Relaxed structures: Co6NiGe2Si2

In Co6NiGe2Si2, every Ge atom was replaced by Ti, Sn or Ta. Each began in the structure of Co6NiGe2Si2, and the atoms and the lattice relaxed within its symmetry.

Co6NiGe2Si2 (P3m1), spin-polarized, unstable to distortion according to a learned potential, relaxed in PBEsol:
{"group": "P3m1", "cell": {"a": 3.846, "c": 9.689}, "sites": [["Co", "1a", 0, 0, 0.1232], ["Co", "1a", 0, 0, 0.6253], ["Co", "1a", 0, 0, 0.8782], ["Co", "1b", "1/3", "2/3", 0.2737], ["Co", "1b", "1/3", "2/3", 0.7587], ["Co", "1c", "2/3", "1/3", 0.483], ["Ge", "1b", "1/3", "2/3", 0.0039], ["Ge", "1c", "2/3", "1/3", 0.2231], ["Ni", "1a", 0, 0, 0.3771], ["Si", "1b", "1/3", "2/3", 0.5178], ["Si", "1c", "2/3", "1/3", 0.7359]]}

Co6NiTi2Si2 (P3m1), unstable to distortion according to a learned potential, relaxed in PBEsol:
{"group": "P3m1", "cell": {"a": 3.876, "c": 9.658}, "sites": [["Co", "1a", 0, 0, 0.122], ["Co", "1a", 0, 0, 0.6227], ["Co", "1a", 0, 0, 0.8699], ["Co", "1b", "1/3", "2/3", 0.2725], ["Co", "1b", "1/3", "2/3", 0.7453], ["Co", "1c", "2/3", "1/3", 0.4865], ["Ni", "1a", 0, 0, 0.3766], ["Si", "1b", "1/3", "2/3", 0.5112], ["Si", "1c", "2/3", "1/3", 0.78], ["Ti", "1b", "1/3", "2/3", 0.9981], ["Ti", "1c", "2/3", "1/3", 0.2152]]}

Co6NiSn2Si2 (P3m1), spin-polarized, relaxed in PBEsol:
{"group": "P3m1", "cell": {"a": 3.929, "c": 10.168}, "sites": [["Co", "1a", 0, 0, 0.1235], ["Co", "1a", 0, 0, 0.6208], ["Co", "1a", 0, 0, 0.86], ["Co", "1b", "1/3", "2/3", 0.3073], ["Co", "1b", "1/3", "2/3", 0.7454], ["Co", "1c", "2/3", "1/3", 0.4876], ["Ni", "1a", 0, 0, 0.3844], ["Si", "1b", "1/3", "2/3", 0.5251], ["Si", "1c", "2/3", "1/3", 0.7296], ["Sn", "1b", "1/3", "2/3", 0.9946], ["Sn", "1c", "2/3", "1/3", 0.2216]]}

Co6NiTa2Si2 (P3m1), unstable to distortion according to a learned potential, relaxed in PBEsol:
{"group": "P3m1", "cell": {"a": 3.922, "c": 9.786}, "sites": [["Co", "1a", 0, 0, 0.1228], ["Co", "1a", 0, 0, 0.6226], ["Co", "1a", 0, 0, 0.8684], ["Co", "1b", "1/3", "2/3", 0.278], ["Co", "1b", "1/3", "2/3", 0.7427], ["Co", "1c", "2/3", "1/3", 0.4874], ["Ni", "1a", 0, 0, 0.3799], ["Si", "1b", "1/3", "2/3", 0.5125], ["Si", "1c", "2/3", "1/3", 0.7729], ["Ta", "1b", "1/3", "2/3", 0.9944], ["Ta", "1c", "2/3", "1/3", 0.2184]]}

Co6NiSn2Si2 (P3m1), held on the lattice of Co6NiGe2Si2, spin-polarized, relaxed in r2SCAN:
{"group": "P3m1", "cell": {"a": 3.887, "c": 9.746}, "sites": [["Co", "1a", 0, 0, 0.1178], ["Co", "1a", 0, 0, 0.6218], ["Co", "1a", 0, 0, 0.865], ["Co", "1b", "1/3", "2/3", 0.3033], ["Co", "1b", "1/3", "2/3", 0.7517], ["Co", "1c", "2/3", "1/3", 0.485], ["Ni", "1a", 0, 0, 0.3816], ["Si", "1b", "1/3", "2/3", 0.5282], ["Si", "1c", "2/3", "1/3", 0.729], ["Sn", "1b", "1/3", "2/3", 0.0004], ["Sn", "1c", "2/3", "1/3", 0.2162]]}

Co6NiSn2Si2 (P3m1), held on the lattice of Co6NiGe2Si2, spin-polarized, relaxed in PBEsol:
{"group": "P3m1", "cell": {"a": 3.846, "c": 9.689}, "sites": [["Co", "1a", 0, 0, 0.1229], ["Co", "1a", 0, 0, 0.6221], ["Co", "1a", 0, 0, 0.8633], ["Co", "1b", "1/3", "2/3", 0.2986], ["Co", "1b", "1/3", "2/3", 0.7466], ["Co", "1c", "2/3", "1/3", 0.4872], ["Ni", "1a", 0, 0, 0.3823], ["Si", "1b", "1/3", "2/3", 0.5227], ["Si", "1c", "2/3", "1/3", 0.739], ["Sn", "1b", "1/3", "2/3", 0.9975], ["Sn", "1c", "2/3", "1/3", 0.2178]]}
